Relaxed structures: Ag2Te2O7

Biaxial strain was applied to Ag2Te2O7 in the (001) plane. Positive strain is tensile. The atoms and the rest of the lattice relaxed, so that the only stress is the imposed one.

Ag2Te2O7 (Imma), relaxed in r2SCAN (VASP):
{"group": "Imma", "cell": {"a": 7.291, "b": 10.219, "c": 7.568}, "sites": [["Ag", "4a", 0, 0, 0], ["Ag", "4c", 0.25, 0.25, 0.25], ["O", "4e", 0, 0.25, 0.8394], ["O", "8h", 0, 0.0842, 0.282], ["O", "16j", 0.2021, 0.1203, 0.5731], ["Te", "4b", 0, 0, 0.5], ["Te", "4d", 0.25, 0.25, 0.75]]}

Ag2Te2O7 (Imma), relaxed in PBEsol (VASP):
{"group": "Imma", "cell": {"a": 7.335, "b": 10.344, "c": 7.457}, "sites": [["Ag", "4a", 0, 0, 0], ["Ag", "4c", 0.25, 0.25, 0.25], ["O", "4e", 0, 0.25, 0.8434], ["O", "8h", 0, 0.0834, 0.2722], ["O", "16j", 0.2042, 0.1203, 0.5667], ["Te", "4b", 0, 0, 0.5], ["Te", "4d", 0.25, 0.25, 0.75]]}

Ag2Te2O7 (Imma), -1.5% biaxial strain in the (001) plane, relaxed in r2SCAN (VASP):
{"group": "Imma", "cell": {"a": 7.182, "b": 10.064, "c": 7.723}, "sites": [["Ag", "4a", 0, 0, 0], ["Ag", "4c", 0.25, 0.25, 0.25], ["O", "4e", 0, 0.25, 0.8384], ["O", "8h", 0, 0.0878, 0.2878], ["O", "16j", 0.204, 0.1191, 0.5763], ["Te", "4b", 0, 0, 0.5], ["Te", "4d", 0.25, 0.25, 0.75]]}

Ag2Te2O7 (Imma), -1.5% biaxial strain in the (001) plane, relaxed in PBEsol (VASP):
{"group": "Imma", "cell": {"a": 7.225, "b": 10.189, "c": 7.606}, "sites": [["Ag", "4a", 0, 0, 0], ["Ag", "4c", 0.25, 0.25, 0.25], ["O", "4e", 0, 0.25, 0.843], ["O", "8h", 0, 0.0871, 0.278], ["O", "16j", 0.2064, 0.1192, 0.5702], ["Te", "4b", 0, 0, 0.5], ["Te", "4d", 0.25, 0.25, 0.75]]}

Ag2Te2O7 (Imma), -0.75% biaxial strain in the (001) plane, relaxed in r2SCAN (VASP):
{"group": "Imma", "cell": {"a": 7.236, "b": 10.141, "c": 7.641}, "sites": [["Ag", "4a", 0, 0, 0], ["Ag", "4c", 0.25, 0.25, 0.25], ["O", "4e", 0, 0.25, 0.8389], ["O", "8h", 0, 0.0859, 0.2848], ["O", "16j", 0.2031, 0.1197, 0.5746], ["Te", "4b", 0, 0, 0.5], ["Te", "4d", 0.25, 0.25, 0.75]]}

Ag2Te2O7 (Imma), -0.75% biaxial strain in the (001) plane, relaxed in PBEsol (VASP):
{"group": "Imma", "cell": {"a": 7.28, "b": 10.266, "c": 7.524}, "sites": [["Ag", "4a", 0, 0, 0], ["Ag", "4c", 0.25, 0.25, 0.25], ["O", "4e", 0, 0.25, 0.8432], ["O", "8h", 0, 0.0848, 0.2746], ["O", "16j", 0.2053, 0.1198, 0.5682], ["Te", "4b", 0, 0, 0.5], ["Te", "4d", 0.25, 0.25, 0.75]]}

Ag2Te2O7 (Imma), +0.75% biaxial strain in the (001) plane, relaxed in r2SCAN (VASP):
{"group": "Imma", "cell": {"a": 7.346, "b": 10.294, "c": 7.507}, "sites": [["Ag", "4a", 0, 0, 0], ["Ag", "4c", 0.25, 0.25, 0.25], ["O", "4e", 0, 0.25, 0.8398], ["O", "8h", 0, 0.083, 0.2798], ["O", "16j", 0.2012, 0.1207, 0.5719], ["Te", "4b", 0, 0, 0.5], ["Te", "4d", 0.25, 0.25, 0.75]]}

Ag2Te2O7 (Imma), +0.75% biaxial strain in the (001) plane, relaxed in PBEsol (VASP):
{"group": "Imma", "cell": {"a": 7.39, "b": 10.421, "c": 7.399}, "sites": [["Ag", "4a", 0, 0, 0], ["Ag", "4c", 0.25, 0.25, 0.25], ["O", "4e", 0, 0.25, 0.8436], ["O", "8h", 0, 0.0823, 0.2702], ["O", "16j", 0.2032, 0.1206, 0.5655], ["Te", "4b", 0, 0, 0.5], ["Te", "4d", 0.25, 0.25, 0.75]]}

Ag2Te2O7 (Imma), +1.5% biaxial strain in the (001) plane, relaxed in r2SCAN (VASP):
{"group": "Imma", "cell": {"a": 7.4, "b": 10.371, "c": 7.451}, "sites": [["Ag", "4a", 0, 0, 0], ["Ag", "4c", 0.25, 0.25, 0.25], ["O", "4e", 0, 0.25, 0.8404], ["O", "8h", 0, 0.0819, 0.2778], ["O", "16j", 0.2002, 0.121, 0.5708], ["Te", "4b", 0, 0, 0.5], ["Te", "4d", 0.25, 0.25, 0.75]]}

Ag2Te2O7 (Imma), +1.5% biaxial strain in the (001) plane, relaxed in PBEsol (VASP):
{"group": "Imma", "cell": {"a": 7.445, "b": 10.499, "c": 7.348}, "sites": [["Ag", "4a", 0, 0, 0], ["Ag", "4c", 0.25, 0.25, 0.25], ["O", "4e", 0, 0.25, 0.8439], ["O", "8h", 0, 0.0815, 0.2687], ["O", "16j", 0.2022, 0.1209, 0.5644], ["Te", "4b", 0, 0, 0.5], ["Te", "4d", 0.25, 0.25, 0.75]]}

Ag2Te2O7 (Imma), +1.5% biaxial strain in the (001) plane, other dimensions held, relaxed in r2SCAN (VASP):
{"group": "Imma", "cell": {"a": 7.4, "b": 10.371, "c": 7.571}, "sites": [["Ag", "4a", 0, 0, 0], ["Ag", "4c", 0.25, 0.25, 0.25], ["O", "4e", 0, 0.25, 0.8387], ["O", "8h", 0, 0.0825, 0.2812], ["O", "16j", 0.2008, 0.1208, 0.5726], ["Te", "4b", 0, 0, 0.5], ["Te", "4d", 0.25, 0.25, 0.75]]}

Ag2Te2O7 (Imma), +1.5% biaxial strain in the (001) plane, other dimensions held, relaxed in PBEsol (VASP):
{"group": "Imma", "cell": {"a": 7.445, "b": 10.499, "c": 7.457}, "sites": [["Ag", "4a", 0, 0, 0], ["Ag", "4c", 0.25, 0.25, 0.25], ["O", "4e", 0, 0.25, 0.8424], ["O", "8h", 0, 0.0811, 0.271], ["O", "16j", 0.2026, 0.1209, 0.5659], ["Te", "4b", 0, 0, 0.5], ["Te", "4d", 0.25, 0.25, 0.75]]}
